Relaxed structures: TiMoS3Te

In TiMoS3Te, one Ti atom in 4 was replaced by Fe or Sb. All runs used one cell of 24 atoms, in which the atoms and the lattice relaxed.

TiMoS3Te (P3m1), relaxed in rev-vdW-DF2 (VASP):
{"group": "P3m1", "cell": {"a": 3.297, "c": 12.797}, "sites": [["Mo", "1c", "2/3", "1/3", 0.2595], ["S", "1b", "1/3", "2/3", 0.14], ["S", "1b", "1/3", "2/3", 0.3789], ["S", "1c", "2/3", "1/3", 0.6135], ["Te", "1c", "2/3", "1/3", 0.8844], ["Ti", "1b", "1/3", "2/3", 0.7238]]}

Fe substituting for Ti in TiMoS3Te (P3m1), 1 in 4, relaxed in rev-vdW-DF2 (VASP) (doubtful):
{"group": "P3m1", "cell": {"a": 6.534, "c": 12.726}, "sites": [["Fe", "1a", 0, 0, 0.7345], ["Mo", "1c", "2/3", "1/3", 0.259], ["Mo", "3d", 0.1665, 0.3331, 0.2594], ["S", "1a", 0, 0, 0.1385], ["S", "1a", 0, 0, 0.3803], ["S", "1c", "2/3", "1/3", 0.6069], ["S", "3d", 0.0007, 0.5004, 0.1385], ["S", "3d", 0.1604, 0.3208, 0.6187], ["S", "3d", 0.5001, 0.0002, 0.3801], ["Te", "1c", "2/3", "1/3", 0.8923], ["Te", "3d", 0.1626, 0.3252, 0.8783], ["Ti", "3d", 0.5025, 0.005, 0.721]]}

Sb substituting for Ti in TiMoS3Te (P3m1), 1 in 4, spin-polarized, relaxed in rev-vdW-DF2 (VASP):
{"group": "P3m1", "cell": {"a": 6.597, "c": 13.038}, "sites": [["Mo", "1c", "2/3", "1/3", 0.2595], ["Mo", "3d", 0.1667, 0.3334, 0.2601], ["S", "1a", 0, 0, 0.1429], ["S", "1a", 0, 0, 0.3773], ["S", "1c", "2/3", "1/3", 0.6203], ["S", "3d", 0.1851, 0.3701, 0.603], ["S", "3d", 0.5, 0, 0.1427], ["S", "3d", 0.5005, 0.0009, 0.377], ["Sb", "1a", 0, 0, 0.7047], ["Te", "1c", "2/3", "1/3", 0.8811], ["Te", "3d", 0.1755, 0.351, 0.8955], ["Ti", "3d", 0.0043, 0.5022, 0.7265]]}
